Relaxed structures: CeRuPO

Films of CeRuPO with (100) faces were cut to different thicknesses. Each has the bulk's composition, and bare surfaces. Indices refer to the conventional cell of the ordered crystal (P4/nmm). The in-plane lattice was held at the bulk's, and all atoms relaxed.

CeRuPO (P4/nmm), spin-polarized, relaxed in PBEsol (VASP):
{"group": "P4/nmm", "origin": 2, "cell": {"a": 3.971, "c": 7.861}, "sites": [["Ce", "2c", 0.25, 0.25, 0.8476], ["O", "2a", 0.25, 0.75, 0], ["P", "2c", 0.25, 0.25, 0.3506], ["Ru", "2b", 0.25, 0.75, 0.5]]}

The (100) surface of CeRuPO (P4/nmm), 4.0 Å film, spin-polarized, relaxed in PBEsol (VASP):
8
Lattice="3.9712 0 0 0 7.8609 0 0 0 14.9856" pbc="T T F"
P 0 3.054 6.243
Ru 1.986 4.014 6.56
O 1.986 7.476 6.63
Ce 0 6.467 7.053
Ce 1.986 1.394 7.932
O 0 0.385 8.356
Ru 0 3.846 8.425
P 1.986 4.807 8.743

The (100) surface of CeRuPO (P4/nmm), 6.0 Å film, spin-polarized, relaxed in PBEsol (VASP):
12
Lattice="3.9712 0 0 0 7.8609 0 0 0 16.9711" pbc="T T F"
P 0 2.85 6.467
Ru 1.986 3.925 6.568
Ce 0 6.676 6.636
O 1.986 7.664 6.551
O 0 0.055 8.486
Ce 1.986 1.262 8.486
Ru 0 3.965 8.486
P 1.986 5.142 8.486
Ce 0 6.676 10.335
Ru 1.986 3.925 10.403
O 1.986 7.664 10.42
P 0 2.85 10.504

The (100) surface of CeRuPO (P4/nmm), 7.9 Å film, spin-polarized, relaxed in PBEsol (VASP):
16
Lattice="3.9712 0 0 0 7.8609 0 0 0 18.9567" pbc="T T F"
P 0 2.762 6.487
O 1.986 7.572 6.54
Ru 1.986 3.847 6.564
Ce 0 6.572 6.695
Ce 1.986 1.179 8.343
Ru 0 3.91 8.493
P 1.986 5.08 8.481
O 0 7.823 8.503
O 1.986 0.038 10.454
P 0 2.781 10.475
Ru 1.986 3.95 10.464
Ce 0 6.682 10.614
Ce 1.986 1.289 12.262
O 0 0.289 12.417
Ru 0 4.014 12.393
P 1.986 5.099 12.469
